Relaxed structures: LaMnSi2

Films of LaMnSi2 with (001) faces were cut to different thicknesses. Each has the bulk's composition, and bare surfaces. The in-plane lattice was held at the bulk's, and all atoms relaxed.

The (001) surface of LaMnSi2 (Cmcm), 10.0 Å film, spin-polarized, relaxed in PBEsol:
20
Lattice="4.1066 0 0 -2.0533 8.7592 0 0 0 20.9843" pbc="T T F"
Si 0 8.199 6.382
La 0 1.856 6.518
Si 0 5.642 6.585
Mn 2.053 4.493 6.81
Si 2.053 0.577 8.442
La 2.053 6.99 8.459
Si 2.053 3.031 8.595
Mn 0 4.289 8.554
La 0 1.734 10.492
Mn 2.053 4.386 10.492
Si 0 5.607 10.492
Si 0 8.105 10.492
Si 2.053 3.031 12.389
Mn 0 4.289 12.43
Si 2.053 0.577 12.542
La 2.053 6.99 12.526
Mn 2.053 4.493 14.174
Si 0 5.642 14.399
La 0 1.856 14.467
Si 0 8.199 14.603
